Relaxed structures: Cu5Ge2

In Cu5Ge2, every Cu atom was replaced by Pd or Ag. Each began in the structure of Cu5Ge2, and the atoms and the lattice relaxed within its symmetry.

Cu5Ge2 (R-3m), unstable to distortion according to a learned potential, relaxed in PBEsol (VASP):
{"group": "R-3m", "cell": {"a": 4.052, "c": 19.708}, "sites": [["Cu", "3a", 0, 0, 0], ["Cu", "6c", 0, 0, 0.1269], ["Cu", "6c", 0, 0, 0.3793], ["Ge", "6c", 0, 0, 0.249]]}

Pd5Ge2 (R-3m), held on the lattice of Cu5Ge2, relaxed in PBEsol (VASP):
{"group": "R-3m", "cell": {"a": 4.051, "c": 19.708}, "sites": [["Ge", "6c", 0, 0, 0.26], ["Pd", "3a", 0, 0, 0], ["Pd", "6c", 0, 0, 0.1363], ["Pd", "6c", 0, 0, 0.4008]]}
